Relaxed structures: Hf2Nb2WC5

Hydrostatic pressure was applied to Hf2Nb2WC5. The atoms and the lattice relaxed at each pressure.

Hf2Nb2WC5 (R3m), relaxed in r2SCAN:
{"group": "R3m", "cell": {"a": 3.192, "c": 78.123}, "sites": [["C", "3a", 0, 0, 0.0992], ["C", "3a", 0, 0, 0.1999], ["C", "3a", 0, 0, 0.2988], ["C", "3a", 0, 0, 0.3979], ["C", "3a", 0, 0, 0.4985], ["C", "3a", 0, 0, 0.5991], ["C", "3a", 0, 0, 0.6999], ["C", "3a", 0, 0, 0.7988], ["C", "3a", 0, 0, 0.9014], ["C", "3a", 0, 0, 0.9986], ["Hf", "3a", 0, 0, 0.3492], ["Hf", "3a", 0, 0, 0.5505], ["Hf", "3a", 0, 0, 0.7485], ["Hf", "3a", 0, 0, 0.8492], ["Nb", "3a", 0, 0, 0.1484], ["Nb", "3a", 0, 0, 0.4495], ["Nb", "3a", 0, 0, 0.6485], ["Nb", "3a", 0, 0, 0.9494], ["W", "3a", 0, 0, 0.0489], ["W", "3a", 0, 0, 0.2501]]}

Hf2Nb2WC5 (R3m), relaxed in PBEsol:
{"group": "R3m", "cell": {"a": 3.171, "c": 77.662}, "sites": [["C", "3a", 0, 0, 0.0993], ["C", "3a", 0, 0, 0.1999], ["C", "3a", 0, 0, 0.2988], ["C", "3a", 0, 0, 0.3978], ["C", "3a", 0, 0, 0.4984], ["C", "3a", 0, 0, 0.5992], ["C", "3a", 0, 0, 0.7], ["C", "3a", 0, 0, 0.7988], ["C", "3a", 0, 0, 0.9014], ["C", "3a", 0, 0, 0.9985], ["Hf", "3a", 0, 0, 0.3492], ["Hf", "3a", 0, 0, 0.5505], ["Hf", "3a", 0, 0, 0.7485], ["Hf", "3a", 0, 0, 0.8492], ["Nb", "3a", 0, 0, 0.1484], ["Nb", "3a", 0, 0, 0.4494], ["Nb", "3a", 0, 0, 0.6485], ["Nb", "3a", 0, 0, 0.9494], ["W", "3a", 0, 0, 0.0489], ["W", "3a", 0, 0, 0.2501]]}

Hf2Nb2WC5 (R3m), at 1.5 GPa, relaxed in r2SCAN:
{"group": "R3m", "cell": {"a": 3.187, "c": 78.002}, "sites": [["C", "3a", 0, 0, 0.0992], ["C", "3a", 0, 0, 0.1999], ["C", "3a", 0, 0, 0.2988], ["C", "3a", 0, 0, 0.3979], ["C", "3a", 0, 0, 0.4985], ["C", "3a", 0, 0, 0.5991], ["C", "3a", 0, 0, 0.6999], ["C", "3a", 0, 0, 0.7988], ["C", "3a", 0, 0, 0.9014], ["C", "3a", 0, 0, 0.9986], ["Hf", "3a", 0, 0, 0.3492], ["Hf", "3a", 0, 0, 0.5505], ["Hf", "3a", 0, 0, 0.7485], ["Hf", "3a", 0, 0, 0.8492], ["Nb", "3a", 0, 0, 0.1484], ["Nb", "3a", 0, 0, 0.4495], ["Nb", "3a", 0, 0, 0.6485], ["Nb", "3a", 0, 0, 0.9494], ["W", "3a", 0, 0, 0.0489], ["W", "3a", 0, 0, 0.25]]}

Hf2Nb2WC5 (R3m), at 1.5 GPa, relaxed in PBEsol:
{"group": "R3m", "cell": {"a": 3.165, "c": 77.538}, "sites": [["C", "3a", 0, 0, 0.0993], ["C", "3a", 0, 0, 0.1999], ["C", "3a", 0, 0, 0.2988], ["C", "3a", 0, 0, 0.3978], ["C", "3a", 0, 0, 0.4984], ["C", "3a", 0, 0, 0.5992], ["C", "3a", 0, 0, 0.6999], ["C", "3a", 0, 0, 0.7988], ["C", "3a", 0, 0, 0.9014], ["C", "3a", 0, 0, 0.9985], ["Hf", "3a", 0, 0, 0.3492], ["Hf", "3a", 0, 0, 0.5505], ["Hf", "3a", 0, 0, 0.7485], ["Hf", "3a", 0, 0, 0.8492], ["Nb", "3a", 0, 0, 0.1484], ["Nb", "3a", 0, 0, 0.4494], ["Nb", "3a", 0, 0, 0.6485], ["Nb", "3a", 0, 0, 0.9494], ["W", "3a", 0, 0, 0.0489], ["W", "3a", 0, 0, 0.2501]]}

Hf2Nb2WC5 (R3m), at 3 GPa, relaxed in r2SCAN:
{"group": "R3m", "cell": {"a": 3.182, "c": 77.878}, "sites": [["C", "3a", 0, 0, 0.0014], ["C", "3a", 0, 0, 0.0986], ["C", "3a", 0, 0, 0.2012], ["C", "3a", 0, 0, 0.3001], ["C", "3a", 0, 0, 0.4009], ["C", "3a", 0, 0, 0.5015], ["C", "3a", 0, 0, 0.6021], ["C", "3a", 0, 0, 0.7012], ["C", "3a", 0, 0, 0.8001], ["C", "3a", 0, 0, 0.9008], ["Hf", "3a", 0, 0, 0.1508], ["Hf", "3a", 0, 0, 0.2515], ["Hf", "3a", 0, 0, 0.4495], ["Hf", "3a", 0, 0, 0.6508], ["Nb", "3a", 0, 0, 0.0506], ["Nb", "3a", 0, 0, 0.3515], ["Nb", "3a", 0, 0, 0.5505], ["Nb", "3a", 0, 0, 0.8516], ["W", "3a", 0, 0, 0.75], ["W", "3a", 0, 0, 0.9511]]}

Hf2Nb2WC5 (R3m), at 3 GPa, relaxed in PBEsol:
{"group": "R3m", "cell": {"a": 3.16, "c": 77.416}, "sites": [["C", "3a", 0, 0, 0.0993], ["C", "3a", 0, 0, 0.1998], ["C", "3a", 0, 0, 0.2988], ["C", "3a", 0, 0, 0.3978], ["C", "3a", 0, 0, 0.4984], ["C", "3a", 0, 0, 0.5992], ["C", "3a", 0, 0, 0.6999], ["C", "3a", 0, 0, 0.7988], ["C", "3a", 0, 0, 0.9014], ["C", "3a", 0, 0, 0.9985], ["Hf", "3a", 0, 0, 0.3492], ["Hf", "3a", 0, 0, 0.5505], ["Hf", "3a", 0, 0, 0.7485], ["Hf", "3a", 0, 0, 0.8492], ["Nb", "3a", 0, 0, 0.1484], ["Nb", "3a", 0, 0, 0.4494], ["Nb", "3a", 0, 0, 0.6485], ["Nb", "3a", 0, 0, 0.9494], ["W", "3a", 0, 0, 0.0489], ["W", "3a", 0, 0, 0.2501]]}

Hf2Nb2WC5 (R3m), at 6 GPa, relaxed in r2SCAN:
{"group": "R3m", "cell": {"a": 3.171, "c": 77.638}, "sites": [["C", "3a", 0, 0, 0.0992], ["C", "3a", 0, 0, 0.1999], ["C", "3a", 0, 0, 0.2988], ["C", "3a", 0, 0, 0.3979], ["C", "3a", 0, 0, 0.4985], ["C", "3a", 0, 0, 0.5991], ["C", "3a", 0, 0, 0.6999], ["C", "3a", 0, 0, 0.7988], ["C", "3a", 0, 0, 0.9014], ["C", "3a", 0, 0, 0.9986], ["Hf", "3a", 0, 0, 0.3492], ["Hf", "3a", 0, 0, 0.5505], ["Hf", "3a", 0, 0, 0.7485], ["Hf", "3a", 0, 0, 0.8492], ["Nb", "3a", 0, 0, 0.1484], ["Nb", "3a", 0, 0, 0.4494], ["Nb", "3a", 0, 0, 0.6485], ["Nb", "3a", 0, 0, 0.9494], ["W", "3a", 0, 0, 0.0489], ["W", "3a", 0, 0, 0.25]]}

Hf2Nb2WC5 (R3m), at 6 GPa, relaxed in PBEsol:
{"group": "R3m", "cell": {"a": 3.15, "c": 77.181}, "sites": [["C", "3a", 0, 0, 0.0993], ["C", "3a", 0, 0, 0.1998], ["C", "3a", 0, 0, 0.2988], ["C", "3a", 0, 0, 0.3979], ["C", "3a", 0, 0, 0.4984], ["C", "3a", 0, 0, 0.5992], ["C", "3a", 0, 0, 0.6999], ["C", "3a", 0, 0, 0.7989], ["C", "3a", 0, 0, 0.9014], ["C", "3a", 0, 0, 0.9985], ["Hf", "3a", 0, 0, 0.3492], ["Hf", "3a", 0, 0, 0.5505], ["Hf", "3a", 0, 0, 0.7485], ["Hf", "3a", 0, 0, 0.8492], ["Nb", "3a", 0, 0, 0.1484], ["Nb", "3a", 0, 0, 0.4494], ["Nb", "3a", 0, 0, 0.6485], ["Nb", "3a", 0, 0, 0.9494], ["W", "3a", 0, 0, 0.0489], ["W", "3a", 0, 0, 0.2501]]}
